Relaxed structures: Zr2PtPdGa2

Films of Zr2PtPdGa2 with (11-20) faces were cut to different thicknesses. Each has the bulk's composition, and bare surfaces. The in-plane lattice was held at the bulk's, and all atoms relaxed.

The (11-20) surface of Zr2PtPdGa2 (P-6m2), 4.5 Å film, relaxed in r2SCAN:
12
Lattice="5.961 0 0 0 7.7329 0 0 0 15.2305" pbc="T T F"
Ga 2.98 6.272 6.167
Ga 0 1.491 6.283
Pd 0 6.331 6.349
Pt 2.98 1.374 6.476
Zr 1.506 3.865 6.964
Zr 4.455 3.865 6.964
Zr 1.506 7.731 8.267
Zr 4.455 7.731 8.267
Pt 2.98 5.24 8.755
Pd 0 2.465 8.881
Ga 0 5.358 8.948
Ga 2.98 2.406 9.064

The (11-20) surface of Zr2PtPdGa2 (P-6m2), 4.5 Å film, relaxed in PBEsol:
12
Lattice="5.8082 0 0 0 7.7268 0 0 0 15.2305" pbc="T T F"
Ga 2.904 6.288 6.191
Ga 0 1.462 6.283
Pd 0 6.358 6.366
Pt 2.904 1.356 6.464
Zr 1.465 3.859 6.914
Zr 4.343 3.859 6.914
Zr 1.465 7.722 8.317
Zr 4.343 7.722 8.317
Pt 2.904 5.219 8.766
Pd 0 2.494 8.864
Ga 0 5.325 8.947
Ga 2.904 2.425 9.039

The (11-20) surface of Zr2PtPdGa2 (P-6m2), 6.7 Å film, relaxed in r2SCAN:
18
Lattice="5.961 0 0 0 7.7329 0 0 0 17.461" pbc="T T F"
Ga 2.98 6.401 6.248
Ga 0 1.339 6.33
Pd 0 6.517 6.528
Pt 2.98 1.172 6.614
Zr 1.498 3.862 6.674
Zr 4.463 3.862 6.674
Pd 0 2.548 8.731
Ga 2.98 2.575 8.731
Ga 0 5.21 8.731
Pt 2.98 5.23 8.731
Zr 1.504 7.732 8.731
Zr 4.457 7.732 8.731
Pt 2.98 1.172 10.847
Zr 1.498 3.862 10.787
Zr 4.463 3.862 10.787
Pd 0 6.517 10.933
Ga 0 1.339 11.131
Ga 2.98 6.401 11.213

The (11-20) surface of Zr2PtPdGa2 (P-6m2), 6.7 Å film, relaxed in PBEsol:
18
Lattice="5.8082 0 0 0 7.7268 0 0 0 17.461" pbc="T T F"
Ga 0 1.334 6.33
Ga 2.904 6.404 6.258
Pd 0 6.507 6.532
Pt 2.904 1.195 6.592
Zr 1.462 3.857 6.663
Zr 4.346 3.857 6.663
Pd 0 2.545 8.731
Ga 2.904 2.564 8.731
Ga 0 5.196 8.731
Pt 2.904 5.217 8.731
Zr 1.468 7.719 8.731
Zr 4.341 7.719 8.731
Zr 1.462 3.857 10.798
Zr 4.346 3.857 10.798
Pt 2.904 1.195 10.869
Pd 0 6.507 10.929
Ga 0 1.334 11.131
Ga 2.904 6.404 11.203

The (11-20) surface of Zr2PtPdGa2 (P-6m2), 8.9 Å film, relaxed in r2SCAN:
24
Lattice="5.961 0 0 0 7.7329 0 0 0 19.6915" pbc="T T F"
Ga 2.98 6.379 6.259
Ga 0 1.365 6.354
Pd 0 6.461 6.492
Pt 2.98 1.221 6.599
Zr 1.509 3.853 6.645
Zr 4.452 3.853 6.645
Zr 1.5 0.006 8.632
Zr 4.461 0.006 8.632
Ga 0 5.167 8.728
Pd 0 2.592 8.807
Ga 2.98 2.594 8.781
Pt 2.98 5.165 8.755
Pt 2.98 1.299 10.936
Pd 0 6.458 10.885
Ga 2.98 6.461 10.911
Ga 0 1.3 10.963
Zr 1.5 3.873 11.059
Zr 4.461 3.873 11.059
Zr 1.509 7.719 13.047
Zr 4.452 7.719 13.047
Pt 2.98 5.088 13.092
Pd 0 2.595 13.199
Ga 0 5.232 13.337
Ga 2.98 2.513 13.432

The (11-20) surface of Zr2PtPdGa2 (P-6m2), 8.9 Å film, relaxed in PBEsol:
24
Lattice="5.8082 0 0 0 7.7268 0 0 0 19.6915" pbc="T T F"
Ga 0 1.349 6.346
Ga 2.904 6.39 6.268
Pd 0 6.457 6.505
Pt 2.904 1.243 6.581
Zr 1.467 3.851 6.639
Zr 4.341 3.851 6.639
Zr 1.46 0.002 8.652
Zr 4.348 0.002 8.652
Ga 0 5.161 8.733
Pd 0 2.584 8.791
Ga 2.904 2.585 8.771
Pt 2.904 5.16 8.754
Pt 2.904 1.297 10.938
Pd 0 6.447 10.901
Ga 2.904 6.448 10.921
Ga 0 1.298 10.959
Zr 1.46 3.865 11.04
Zr 4.348 3.865 11.04
Pt 2.904 5.106 13.111
Zr 1.467 7.715 13.052
Zr 4.341 7.715 13.052
Pd 0 2.593 13.187
Ga 0 5.212 13.345
Ga 2.904 2.526 13.423

The (11-20) surface of Zr2PtPdGa2 (P-6m2), 11.2 Å film, relaxed in r2SCAN:
30
Lattice="5.961 0 0 0 7.7329 0 0 0 21.922" pbc="T T F"
Ga 2.98 6.387 6.245
Ga 0 1.354 6.338
Pd 0 6.483 6.515
Pt 2.98 1.201 6.612
Zr 1.506 3.857 6.658
Zr 4.455 3.857 6.658
Ga 0 5.182 8.744
Zr 1.502 7.729 8.659
Zr 4.459 7.729 8.659
Pd 0 2.574 8.781
Ga 2.98 2.57 8.78
Pt 2.98 5.179 8.751
Ga 0 1.258 10.961
Pt 2.98 1.276 10.961
Zr 1.491 3.886 10.961
Zr 4.47 3.886 10.961
Pd 0 6.466 10.961
Ga 2.98 6.484 10.961
Pd 0 2.574 13.141
Ga 2.98 2.57 13.142
Ga 0 5.182 13.178
Pt 2.98 5.179 13.171
Zr 1.502 7.729 13.263
Zr 4.459 7.729 13.263
Pt 2.98 1.201 15.31
Zr 1.506 3.857 15.264
Zr 4.455 3.857 15.264
Pd 0 6.483 15.408
Ga 0 1.354 15.584
Ga 2.98 6.387 15.677

The (11-20) surface of Zr2PtPdGa2 (P-6m2), 11.2 Å film, relaxed in PBEsol:
30
Lattice="5.8082 0 0 0 7.7268 0 0 0 21.922" pbc="T T F"
Ga 0 1.343 6.336
Ga 2.904 6.395 6.257
Pd 0 6.475 6.523
Pt 2.904 1.226 6.592
Zr 1.466 3.854 6.654
Zr 4.342 3.854 6.654
Ga 0 5.175 8.745
Pt 2.904 5.172 8.749
Zr 1.46 7.721 8.676
Zr 4.348 7.721 8.676
Pd 0 2.569 8.772
Ga 2.904 2.564 8.772
Ga 0 1.259 10.961
Pt 2.904 1.281 10.961
Zr 1.453 3.877 10.961
Zr 4.356 3.877 10.961
Pd 0 6.452 10.961
Ga 2.904 6.473 10.961
Pd 0 2.569 13.15
Ga 2.904 2.564 13.15
Ga 0 5.175 13.177
Pt 2.904 5.172 13.173
Zr 1.46 7.721 13.246
Zr 4.348 7.721 13.246
Pt 2.904 1.226 15.33
Zr 1.466 3.854 15.268
Zr 4.342 3.854 15.268
Pd 0 6.475 15.399
Ga 0 1.343 15.586
Ga 2.904 6.395 15.665
